Relaxed structures: MgBeHg2S4

In MgBeHg2S4, every S atom was replaced by Se or Te. Each began in the structure of MgBeHg2S4, and the atoms and the lattice relaxed within its symmetry.

MgBeHg2S4 (I-42m), relaxed in r2SCAN (our DFT code):
{"group": "I-42m", "cell": {"a": 5.597, "c": 11.091}, "sites": [["Be", "2b", 0, 0, 0.5], ["Hg", "4d", 0, 0.5, 0.25], ["Mg", "2a", 0, 0, 0], ["S", "8i", 0.2253, 0.2253, 0.3943]]}

MgBeHg2S4 (I-42m), relaxed in LDA (Quantum ESPRESSO):
{"group": "I-42m", "cell": {"a": 5.535, "c": 10.795}, "sites": [["Be", "2b", 0, 0, 0.5], ["Hg", "4d", 0, 0.5, 0.25], ["Mg", "2a", 0, 0, 0], ["S", "8i", 0.2243, 0.2243, 0.3942]]}

MgBeHg2S4 (I-42m), relaxed in r2SCAN+SOC (our DFT code):
{"group": "I-42m", "cell": {"a": 5.594, "c": 11.038}, "sites": [["Be", "2b", 0, 0, 0.5], ["Hg", "4d", 0, 0.5, 0.25], ["Mg", "2a", 0, 0, 0], ["S", "8i", 0.2253, 0.2253, 0.3938]]}

MgBeHg2S4 (I-42m), relaxed in r2SCANh (our DFT code):
{"group": "I-42m", "cell": {"a": 5.59, "c": 11.058}, "sites": [["Be", "2b", 0, 0, 0.5], ["Hg", "4d", 0, 0.5, 0.25], ["Mg", "2a", 0, 0, 0], ["S", "8i", 0.2254, 0.2254, 0.3939]]}

MgBeHg2Te4 (I-42m), relaxed in r2SCAN (our DFT code):
{"group": "I-42m", "cell": {"a": 6.352, "c": 12.428}, "sites": [["Be", "2b", 0, 0, 0.5], ["Hg", "4d", 0, 0.5, 0.25], ["Mg", "2a", 0, 0, 0], ["Te", "8i", 0.2275, 0.2275, 0.3882]]}

MgBeHg2Te4 (I-42m), relaxed in PBEsol (our DFT code):
{"group": "I-42m", "cell": {"a": 6.312, "c": 12.266}, "sites": [["Be", "2b", 0, 0, 0.5], ["Hg", "4d", 0, 0.5, 0.25], ["Mg", "2a", 0, 0, 0], ["Te", "8i", 0.2262, 0.2262, 0.388]]}

MgBeHg2Te4 (I-42m), relaxed in LDA (Quantum ESPRESSO):
{"group": "I-42m", "cell": {"a": 6.257, "c": 12.153}, "sites": [["Be", "2b", 0, 0, 0.5], ["Hg", "4d", 0, 0.5, 0.25], ["Mg", "2a", 0, 0, 0], ["Te", "8i", 0.2265, 0.2265, 0.3883]]}

MgBeHg2Te4 (I-42m), relaxed in r2SCAN+SOC (our DFT code):
{"group": "I-42m", "cell": {"a": 6.344, "c": 12.389}, "sites": [["Be", "2b", 0, 0, 0.5], ["Hg", "4d", 0, 0.5, 0.25], ["Mg", "2a", 0, 0, 0], ["Te", "8i", 0.2275, 0.2275, 0.3877]]}

MgBeHg2Te4 (I-42m), relaxed in r2SCANh (our DFT code):
{"group": "I-42m", "cell": {"a": 6.337, "c": 12.393}, "sites": [["Be", "2b", 0, 0, 0.5], ["Hg", "4d", 0, 0.5, 0.25], ["Mg", "2a", 0, 0, 0], ["Te", "8i", 0.2275, 0.2275, 0.3879]]}

MgBeHg2Te4 (I-42m), relaxed in HSE06 (VASP):
{"group": "I-42m", "cell": {"a": 6.336, "c": 12.422}, "sites": [["Be", "2b", 0, 0, 0.5], ["Hg", "4d", 0, 0.5, 0.25], ["Mg", "2a", 0, 0, 0], ["Te", "8i", 0.227, 0.227, 0.3882]]}
